Crystal record: Ag2Cu2Al (Immm)

The starting structure is that of Ag (Fm-3m), with 2/5 of the Ag replaced by Cu and 1/5 of the Ag replaced by Al in one ordered arrangement.

VASP relaxed the cell in r2SCAN, with PBE PAW potentials (Al, Cu, Ag), a 500 eV cutoff, Gaussian smearing of 0.1 eV. A copy was also relaxed with PBE (VASP).

Computing times, on virtual CPUs of a shared server
Method | k-points | One run
r2SCAN (VASP) | 13×13×13 | not given
r2SCAN (GPAW) | 13×13×13 | 13 min on 8 CPUs
PBE (VASP) | 13×13×13 | not given
One run is the wall time to compute the 5-atom cell from scratch, at fixed geometry with those k-points, plus any analysis of its bands, orbitals and charges, which differs between methods.

A machine-learned potential finds that this structure, once disturbed, distorts and gains at least 6 meV per atom. The density of states is a broadened average over interpolated bands, and can be 20% or more from the value at the Fermi level itself. The k-mesh alone can make changes of about 3% in the density of states, so its trend here is hardly resolved.

{"space_group": "Immm (No. 71)", "abc_angstrom": [2.819, 3.678, 13.957], "angles": [90, 90, 90], "sites": [["Al", "2a", 0, 0, 0], ["Cu", "4i", 0, 0, 0.2067], ["Ag", "4i", 0, 0, 0.3957]]}

Method | Formation energy (eV/atom) | Volume per atom (Å³) | Density of states at E_F (states/eV per atom)
r2SCAN | 0.038 | 14.47 | 0.26
PBE | 0.013 | 14.97 | 0.28

It has no band gap in r2SCAN. The machine-learned potential PET-MAD-S 1.6 has no result, as it relaxes the parent to another structure.

In r2SCAN it is unstable against its elements.